Relaxed structures: Y2ScInO

In Y2ScInO, every Y atom was replaced by La, Yb, Lu or Bi. Each began in the structure of Y2ScInO, and the atoms and the lattice relaxed within its symmetry.

Y2ScInO (P4/mmm), relaxed in optB88-vdW (VASP):
{"group": "P4/mmm", "cell": {"a": 4.786, "c": 4.435}, "sites": [["In", "1c", 0.5, 0.5, 0], ["O", "1b", 0, 0, 0.5], ["Sc", "1a", 0, 0, 0], ["Y", "2e", 0, 0.5, 0.5]]}

Y2ScInO (P4/mmm), relaxed in r2SCAN+rVV10 (our DFT code):
{"group": "P4/mmm", "cell": {"a": 4.785, "c": 4.411}, "sites": [["In", "1c", 0.5, 0.5, 0], ["O", "1b", 0, 0, 0.5], ["Sc", "1a", 0, 0, 0], ["Y", "2e", 0, 0.5, 0.5]]}

Y2ScInO (P4/mmm), relaxed in OFR2 (VASP):
{"group": "P4/mmm", "cell": {"a": 4.764, "c": 4.404}, "sites": [["In", "1c", 0.5, 0.5, 0], ["O", "1b", 0, 0, 0.5], ["Sc", "1a", 0, 0, 0], ["Y", "2e", 0, 0.5, 0.5]]}

Y2ScInO (P4/mmm), relaxed in HSE06 (our DFT code):
{"group": "P4/mmm", "cell": {"a": 4.825, "c": 4.38}, "sites": [["In", "1c", 0.5, 0.5, 0], ["O", "1b", 0, 0, 0.5], ["Sc", "1a", 0, 0, 0], ["Y", "2e", 0, 0.5, 0.5]]}

La2ScInO (P4/mmm), unstable to distortion according to a learned potential, relaxed in PBEsol (our DFT code):
{"group": "P4/mmm", "cell": {"a": 5.096, "c": 4.382}, "sites": [["In", "1c", 0.5, 0.5, 0], ["La", "2e", 0, 0.5, 0.5], ["O", "1b", 0, 0, 0.5], ["Sc", "1a", 0, 0, 0]]}

La2ScInO (P4/mmm), unstable to distortion according to a learned potential, relaxed in optB88-vdW (VASP):
{"group": "P4/mmm", "cell": {"a": 5.17, "c": 4.415}, "sites": [["In", "1c", 0.5, 0.5, 0], ["La", "2e", 0, 0.5, 0.5], ["O", "1b", 0, 0, 0.5], ["Sc", "1a", 0, 0, 0]]}

La2ScInO (P4/mmm), unstable to distortion according to a learned potential, relaxed in r2SCAN+rVV10 (our DFT code):
{"group": "P4/mmm", "cell": {"a": 5.176, "c": 4.379}, "sites": [["In", "1c", 0.5, 0.5, 0], ["La", "2e", 0, 0.5, 0.5], ["O", "1b", 0, 0, 0.5], ["Sc", "1a", 0, 0, 0]]}

La2ScInO (P4/mmm), unstable to distortion according to a learned potential, relaxed in OFR2 (VASP):
{"group": "P4/mmm", "cell": {"a": 5.135, "c": 4.383}, "sites": [["In", "1c", 0.5, 0.5, 0], ["La", "2e", 0, 0.5, 0.5], ["O", "1b", 0, 0, 0.5], ["Sc", "1a", 0, 0, 0]]}

La2ScInO (P4/mmm), unstable to distortion according to a learned potential, relaxed in HSE06 (our DFT code):
{"group": "P4/mmm", "cell": {"a": 5.287, "c": 4.27}, "sites": [["In", "1c", 0.5, 0.5, 0], ["La", "2e", 0, 0.5, 0.5], ["O", "1b", 0, 0, 0.5], ["Sc", "1a", 0, 0, 0]]}

Yb2ScInO (P4/mmm), relaxed in PBEsol (our DFT code):
{"group": "P4/mmm", "cell": {"a": 4.683, "c": 4.467}, "sites": [["In", "1c", 0.5, 0.5, 0], ["O", "1b", 0, 0, 0.5], ["Sc", "1a", 0, 0, 0], ["Yb", "2e", 0, 0.5, 0.5]]}

Yb2ScInO (P4/mmm), relaxed in optB88-vdW (VASP):
{"group": "P4/mmm", "cell": {"a": 4.669, "c": 4.572}, "sites": [["In", "1c", 0.5, 0.5, 0], ["O", "1b", 0, 0, 0.5], ["Sc", "1a", 0, 0, 0], ["Yb", "2e", 0, 0.5, 0.5]]}

Yb2ScInO (P4/mmm), relaxed in r2SCAN+rVV10 (our DFT code):
{"group": "P4/mmm", "cell": {"a": 4.701, "c": 4.503}, "sites": [["In", "1c", 0.5, 0.5, 0], ["O", "1b", 0, 0, 0.5], ["Sc", "1a", 0, 0, 0], ["Yb", "2e", 0, 0.5, 0.5]]}

Yb2ScInO (P4/mmm), relaxed in OFR2 (VASP):
{"group": "P4/mmm", "cell": {"a": 4.615, "c": 4.557}, "sites": [["In", "1c", 0.5, 0.5, 0], ["O", "1b", 0, 0, 0.5], ["Sc", "1a", 0, 0, 0], ["Yb", "2e", 0, 0.5, 0.5]]}

Yb2ScInO (P4/mmm), relaxed in HSE06 (our DFT code):
{"group": "P4/mmm", "cell": {"a": 4.819, "c": 4.54}, "sites": [["In", "1c", 0.5, 0.5, 0], ["O", "1b", 0, 0, 0.5], ["Sc", "1a", 0, 0, 0], ["Yb", "2e", 0, 0.5, 0.5]]}

Lu2ScInO (P4/mmm), relaxed in PBEsol (our DFT code):
{"group": "P4/mmm", "cell": {"a": 4.59, "c": 4.414}, "sites": [["In", "1c", 0.5, 0.5, 0], ["Lu", "2e", 0, 0.5, 0.5], ["O", "1b", 0, 0, 0.5], ["Sc", "1a", 0, 0, 0]]}

Lu2ScInO (P4/mmm), relaxed in optB88-vdW (VASP):
{"group": "P4/mmm", "cell": {"a": 4.637, "c": 4.459}, "sites": [["In", "1c", 0.5, 0.5, 0], ["Lu", "2e", 0, 0.5, 0.5], ["O", "1b", 0, 0, 0.5], ["Sc", "1a", 0, 0, 0]]}

Lu2ScInO (P4/mmm), relaxed in r2SCAN+rVV10 (our DFT code):
{"group": "P4/mmm", "cell": {"a": 4.613, "c": 4.432}, "sites": [["In", "1c", 0.5, 0.5, 0], ["Lu", "2e", 0, 0.5, 0.5], ["O", "1b", 0, 0, 0.5], ["Sc", "1a", 0, 0, 0]]}

Lu2ScInO (P4/mmm), relaxed in OFR2 (VASP):
{"group": "P4/mmm", "cell": {"a": 4.603, "c": 4.42}, "sites": [["In", "1c", 0.5, 0.5, 0], ["Lu", "2e", 0, 0.5, 0.5], ["O", "1b", 0, 0, 0.5], ["Sc", "1a", 0, 0, 0]]}

Lu2ScInO (P4/mmm), relaxed in HSE06 (our DFT code):
{"group": "P4/mmm", "cell": {"a": 4.697, "c": 4.389}, "sites": [["In", "1c", 0.5, 0.5, 0], ["Lu", "2e", 0, 0.5, 0.5], ["O", "1b", 0, 0, 0.5], ["Sc", "1a", 0, 0, 0]]}

Bi2ScInO (P4/mmm), unstable to distortion according to a learned potential, relaxed in PBEsol (our DFT code):
{"group": "P4/mmm", "cell": {"a": 5.314, "c": 4.054}, "sites": [["Bi", "2e", 0, 0.5, 0.5], ["In", "1c", 0.5, 0.5, 0], ["O", "1b", 0, 0, 0.5], ["Sc", "1a", 0, 0, 0]]}

Bi2ScInO (P4/mmm), unstable to distortion according to a learned potential, relaxed in optB88-vdW (VASP):
{"group": "P4/mmm", "cell": {"a": 5.421, "c": 4.087}, "sites": [["Bi", "2e", 0, 0.5, 0.5], ["In", "1c", 0.5, 0.5, 0], ["O", "1b", 0, 0, 0.5], ["Sc", "1a", 0, 0, 0]]}

Bi2ScInO (P4/mmm), unstable to distortion according to a learned potential, relaxed in r2SCAN+rVV10 (our DFT code):
{"group": "P4/mmm", "cell": {"a": 5.341, "c": 4.066}, "sites": [["Bi", "2e", 0, 0.5, 0.5], ["In", "1c", 0.5, 0.5, 0], ["O", "1b", 0, 0, 0.5], ["Sc", "1a", 0, 0, 0]]}

Bi2ScInO (P4/mmm), unstable to distortion according to a learned potential, relaxed in OFR2 (VASP):
{"group": "P4/mmm", "cell": {"a": 5.321, "c": 4.062}, "sites": [["Bi", "2e", 0, 0.5, 0.5], ["In", "1c", 0.5, 0.5, 0], ["O", "1b", 0, 0, 0.5], ["Sc", "1a", 0, 0, 0]]}

Bi2ScInO (P4/mmm), unstable to distortion according to a learned potential, relaxed in HSE06 (our DFT code):
{"group": "P4/mmm", "cell": {"a": 5.431, "c": 4.017}, "sites": [["Bi", "2e", 0, 0.5, 0.5], ["In", "1c", 0.5, 0.5, 0], ["O", "1b", 0, 0, 0.5], ["Sc", "1a", 0, 0, 0]]}

Lu2ScInO (P4/mmm), held on the lattice of Y2ScInO, relaxed in r2SCAN (our DFT code):
{"group": "P4/mmm", "cell": {"a": 4.805, "c": 4.423}, "sites": [["In", "1c", 0.5, 0.5, 0], ["Lu", "2e", 0, 0.5, 0.5], ["O", "1b", 0, 0, 0.5], ["Sc", "1a", 0, 0, 0]]}

Lu2ScInO (P4/mmm), held on the lattice of Y2ScInO, relaxed in PBEsol (our DFT code):
{"group": "P4/mmm", "cell": {"a": 4.742, "c": 4.395}, "sites": [["In", "1c", 0.5, 0.5, 0], ["Lu", "2e", 0, 0.5, 0.5], ["O", "1b", 0, 0, 0.5], ["Sc", "1a", 0, 0, 0]]}

Lu2ScInO (P4/mmm), held on the lattice of Y2ScInO, relaxed in optB88-vdW (VASP):
{"group": "P4/mmm", "cell": {"a": 4.786, "c": 4.435}, "sites": [["In", "1c", 0.5, 0.5, 0], ["Lu", "2e", 0, 0.5, 0.5], ["O", "1b", 0, 0, 0.5], ["Sc", "1a", 0, 0, 0]]}

Lu2ScInO (P4/mmm), held on the lattice of Y2ScInO, relaxed in r2SCAN+rVV10 (our DFT code):
{"group": "P4/mmm", "cell": {"a": 4.785, "c": 4.411}, "sites": [["In", "1c", 0.5, 0.5, 0], ["Lu", "2e", 0, 0.5, 0.5], ["O", "1b", 0, 0, 0.5], ["Sc", "1a", 0, 0, 0]]}

Lu2ScInO (P4/mmm), held on the lattice of Y2ScInO, relaxed in OFR2 (VASP):
{"group": "P4/mmm", "cell": {"a": 4.763, "c": 4.404}, "sites": [["In", "1c", 0.5, 0.5, 0], ["Lu", "2e", 0, 0.5, 0.5], ["O", "1b", 0, 0, 0.5], ["Sc", "1a", 0, 0, 0]]}

Lu2ScInO (P4/mmm), held on the lattice of Y2ScInO, relaxed in HSE06 (our DFT code):
{"group": "P4/mmm", "cell": {"a": 4.825, "c": 4.38}, "sites": [["In", "1c", 0.5, 0.5, 0], ["Lu", "2e", 0, 0.5, 0.5], ["O", "1b", 0, 0, 0.5], ["Sc", "1a", 0, 0, 0]]}
